Computed properties of Pt2Cu2Al (I4/mmm)

This crystal was modelled from Co2Cu2Al (Immm; itself made from Cu by substitution) by replacing Co by Pt.

How was it computed?
The geometry is from PBE (VASP, 500 eV cutoff) under symmetry constraints. Values from the machine-learned potential SevenNet-l3i5 follow a separate relaxation.

Computing times, on virtual CPUs of a shared server
Method | k-points | One run
PBE (VASP) | 13×13×13 | 2.2 min on 1 CPU
SCAN (VASP) | 13×13×13 | 5 min on 4 CPUs
SevenNet-l3i5 | n/a | under 1 s on 1 CPU
One run is the wall time to compute the 5-atom cell from scratch, at fixed geometry with those k-points, plus any analysis of its bands, orbitals and charges, which differs between methods.

The density of states is a broadened average over interpolated bands, and can be 20% or more from the value at the Fermi level itself.

Where are the atoms?
The crystal is tetragonal (I4/mmm). Its primitive cell in POSCAR format:
Pt2Cu2Al
1.0
-2.8703 0 0
0 2.8703 0
1.4351 -1.4351 -8.3468
Al Pt Cu
1 2 2
Direct
0 0 0
0.5988 0.5988 0.1976
0.4012 0.4012 0.8024
0.794 0.794 0.5881
0.206 0.206 0.4119

What does the calculation predict?
Method | Formation energy (eV/atom) | Volume per atom (Å³) | Density of states at E_F (states/eV per atom)
PBE | −0.533 | 13.75 | 0.22
SevenNet-l3i5 | −0.591 | 13.73 | n/a

It has no band gap in PBE. The force field EAM has no result, as it relaxes the crystal to another structure.

What is known of its stability?
At 0 K, SevenNet-l3i5 finds almost no stiffness against one strain.